Relaxed structures: Ag2Ti2SiGe

One point defect at a time was put into Ag2Ti2SiGe: Ti vacancy (7-fold site); Si-on-Ag antisite (next to 2 Ag, 3 Ge, 1 Si and 6 Ti); Ti-on-Ag antisite (next to 2 Ag, 3 Ge, 1 Si and 6 Ti). The perfect cell has 24 atoms. Its lattice was held, and the atoms relaxed.

Ag2Ti2SiGe (Pmn21), relaxed in PBEsol (VASP):
{"group": "Pmn2_1", "cell": {"a": 3.807, "b": 6.438, "c": 7.744}, "sites": [["Ag", "2a", 0, 0.4019, 0.0583], ["Ag", "2a", 0, 0.8874, 0.4418], ["Ge", "2a", 0, 0.9959, 0.1358], ["Si", "2a", 0, 0.4967, 0.3642], ["Ti", "2a", 0, 0.2879, 0.6664], ["Ti", "2a", 0, 0.7809, 0.8335]]}

A neutral Ti vacancy (7-fold site) in Ag2Ti2SiGe (Pmn21), 24-atom cell, relaxed in r2SCAN (VASP):
23
Lattice="-3.8133 6.5201 0 -3.8133 -6.5201 0 3.8133 0 7.8269" pbc="T T T"
Ag -3.813 -3.903 0.409
Ag -3.813 2.629 0.457
Ge -3.813 -0.059 1.03
Ge 0 -0.048 1.109
Ti -5.719 -1.891 1.378
Ti -1.908 -1.891 1.378
Ti -1.91 -5.136 2.522
Ti -1.903 1.384 2.522
Si -3.813 -3.342 2.806
Si -3.813 3.187 2.908
Ag -3.813 -0.794 3.462
Ag 0 -0.808 3.512
Ag -1.974 -2.694 4.42
Ag -1.84 3.826 4.42
Ge -1.882 0.13 4.907
Ge 1.882 0.13 4.907
Ti -3.813 1.871 5.256
Ti 0 -1.436 6.465
Ti 0 5.174 6.507
Si -1.909 -3.139 6.836
Si -1.905 3.382 6.836
Ag -1.912 0.775 7.329
Ag 1.912 0.775 7.329

A neutral Ti vacancy (7-fold site) in Ag2Ti2SiGe (Pmn21), 24-atom cell, relaxed in PBEsol (VASP):
23
Lattice="-3.8073 6.4385 0 -3.8073 -6.4385 0 3.8073 0 7.7445" pbc="T T T"
Ag -3.807 -3.846 0.414
Ag -3.807 2.592 0.446
Ge -3.807 -0.066 1.02
Ge 0 -0.045 1.082
Ti -5.714 -1.866 1.369
Ti -1.901 -1.866 1.369
Ti -1.9 -5.066 2.48
Ti -1.907 1.372 2.48
Si -3.807 -3.304 2.808
Si -3.807 3.152 2.876
Ag -3.807 -0.765 3.44
Ag 0 -0.779 3.464
Ag -1.957 -2.652 4.366
Ag -1.851 3.787 4.366
Ge -1.862 0.143 4.854
Ge 1.862 0.143 4.854
Ti -3.807 1.84 5.208
Ti 0 -1.428 6.387
Ti 0 5.105 6.432
Si -1.909 -3.117 6.762
Si -1.898 3.322 6.762
Ag -1.911 0.746 7.265
Ag 1.911 0.746 7.265

A neutral Si-on-Ag antisite (next to 2 Ag, 3 Ge, 1 Si and 6 Ti) in Ag2Ti2SiGe (Pmn21), 24-atom cell, relaxed in r2SCAN (VASP):
24
Lattice="-3.8133 6.5201 0 -3.8133 -6.5201 0 3.8133 0 7.8269" pbc="T T T"
Ag -3.813 -3.89 0.532
Ag -3.813 2.688 0.471
Ge -3.813 0.037 0.936
Ge 0 -0.047 1.047
Ti -5.648 -1.814 1.397
Ti -1.978 -1.814 1.397
Ti -1.781 -5.141 2.656
Ti -2.032 1.379 2.656
Si -3.813 3.303 2.84
Si -3.813 -3.304 2.916
Si -3.813 -0.592 3.245
Ag 0 -0.713 3.455
Ag -1.903 -2.666 4.402
Ag -1.91 3.855 4.402
Ge -1.948 -0.07 4.989
Ge 1.948 -0.07 4.989
Ti -3.813 1.761 5.087
Ti 0 1.825 5.245
Ti 0 -1.448 6.501
Ti 0 5.081 6.478
Si -1.889 -3.229 6.798
Si -1.925 3.291 6.798
Ag -1.948 0.789 7.343
Ag 1.948 0.789 7.343

A neutral Si-on-Ag antisite (next to 2 Ag, 3 Ge, 1 Si and 6 Ti) in Ag2Ti2SiGe (Pmn21), 24-atom cell, relaxed in PBEsol (VASP):
24
Lattice="-3.8073 6.4385 0 -3.8073 -6.4385 0 3.8073 0 7.7445" pbc="T T T"
Ag -3.807 -3.842 0.512
Ag -3.807 2.66 0.466
Ge -3.807 0.04 0.925
Ge 0 -0.049 1.031
Ti -5.634 -1.788 1.387
Ti -1.98 -1.788 1.387
Ti -1.78 -5.07 2.61
Ti -2.027 1.368 2.61
Si -3.807 3.265 2.823
Si -3.807 -3.274 2.884
Si -3.807 -0.593 3.233
Ag 0 -0.691 3.421
Ag -1.905 -2.633 4.35
Ag -1.903 3.806 4.35
Ge -1.939 -0.061 4.928
Ge 1.939 -0.061 4.928
Ti -3.807 1.741 5.059
Ti 0 1.802 5.211
Ti 0 -1.429 6.42
Ti 0 5.018 6.394
Si -1.887 -3.191 6.73
Si -1.921 3.248 6.73
Ag -1.944 0.762 7.272
Ag 1.944 0.762 7.272

A neutral Ti-on-Ag antisite (next to 2 Ag, 3 Ge, 1 Si and 6 Ti) in Ag2Ti2SiGe (Pmn21), 24-atom cell, relaxed in r2SCAN (VASP):
24
Lattice="-3.8133 6.5201 0 -3.8133 -6.5201 0 3.8133 0 7.8269" pbc="T T T"
Ag -3.813 -3.95 0.466
Ag -3.813 2.62 0.455
Ge 0 -0.065 1.027
Ge -3.813 -0.051 1.083
Ti -5.674 -1.882 1.336
Ti -1.952 -1.882 1.336
Ti -1.847 -5.119 2.632
Ti -1.967 1.401 2.632
Si -3.813 -3.28 2.845
Si -3.813 3.264 2.846
Ag 0 -0.731 3.443
Ti -3.813 -0.719 3.465
Ag -1.917 -2.599 4.373
Ag -1.897 3.921 4.373
Ge -1.912 0.046 4.961
Ge 1.912 0.046 4.961
Ti -3.813 1.911 5.192
Ti 0 1.91 5.246
Ti 0 -1.456 6.54
Ti 0 5.085 6.452
Si -1.896 -3.232 6.769
Si -1.917 3.288 6.769
Ag -1.888 0.736 7.36
Ag 1.888 0.736 7.36

A neutral Ti-on-Ag antisite (next to 2 Ag, 3 Ge, 1 Si and 6 Ti) in Ag2Ti2SiGe (Pmn21), 24-atom cell, relaxed in PBEsol (VASP):
24
Lattice="-3.8073 6.4385 0 -3.8073 -6.4385 0 3.8073 0 7.7445" pbc="T T T"
Ag -3.807 2.598 0.448
Ag -3.807 -3.897 0.451
Ge 0 -0.068 1.012
Ge -3.807 -0.047 1.064
Ti -5.659 -1.854 1.333
Ti -1.955 -1.854 1.333
Ti -1.842 -5.055 2.588
Ti -1.965 1.383 2.588
Si -3.807 -3.25 2.82
Si -3.807 3.224 2.829
Ti -3.807 -0.708 3.429
Ag 0 -0.71 3.414
Ag -1.916 -2.571 4.324
Ag -1.891 3.867 4.324
Ge -1.91 0.046 4.903
Ge 1.91 0.046 4.903
Ti -3.807 1.875 5.153
Ti 0 1.877 5.205
Ti 0 -1.429 6.448
Ti 0 5.028 6.374
Si -1.893 -3.189 6.705
Si -1.914 3.249 6.705
Ag -1.886 0.72 7.29
Ag 1.886 0.72 7.29
